Crystal record: Ta4CN2 (I4/mmm)

This crystal was built from Nb4CN2 (I4/mmm; itself made from Nb4N3 by substitution) by replacing Nb by Ta.

Method
We optimised the atoms and lattice with plane-wave r2SCAN in VASP, keeping the symmetry. For comparison we relaxed it with PBE (VASP) and the machine-learned potential PET-MAD-S 1.6.

Computing times, on virtual CPUs of a shared server
Method | k-points | One run
r2SCAN (VASP) | 11×11×11 | not given
r2SCAN (GPAW) | 11×11×11 | 8.2 min on 8 CPUs
PBE (VASP) | 11×11×11 | not given
LAK (VASP) | 11×11×11 | not given
PET-MAD-S 1.6 | n/a | under 1 s on 1 CPU
One run is the wall time to compute the 7-atom cell from scratch, at fixed geometry with those k-points, plus any analysis of its bands, orbitals and charges, which differs between methods.

The density of states is a broadened average over interpolated bands, and can be 20% or more from the value at the Fermi level itself. The formation energy's elemental references include diamond-cubic C.

Structure
data_Ta4CN2
_symmetry_space_group_name_H-M 'I4/mmm'
_symmetry_Int_Tables_number 139
_cell_length_a 4.411
_cell_length_b 4.411
_cell_length_c 8.639
_cell_angle_alpha 90
_cell_angle_beta 90
_cell_angle_gamma 90
loop_
_atom_site_label
_atom_site_fract_x
_atom_site_fract_y
_atom_site_fract_z
C1 0 0 0
N1 0 0.5 0.25
Ta1 0 0.5 0
Ta2 0 0 0.2497

Properties
Formation energy (eV/atom): r2SCAN gives −0.921, PBE gives −0.819, PET-MAD-S 1.6 gives −0.919
Volume per atom (Å³): r2SCAN gives 12.01, PBE gives 12.15, PET-MAD-S 1.6 gives 12.02
Bulk modulus (GPa): PET-MAD-S 1.6 gives 245
Density of states at E_F (states/eV per atom): r2SCAN gives 0.39, PBE gives 0.41

It has no band gap in r2SCAN, and the states at the Fermi level are mainly Ta d.

Stability
At 0 K, PET-MAD-S 1.6 finds it unstable, with imaginary vibration in a supercell of 56 atoms (down to 38i cm⁻¹).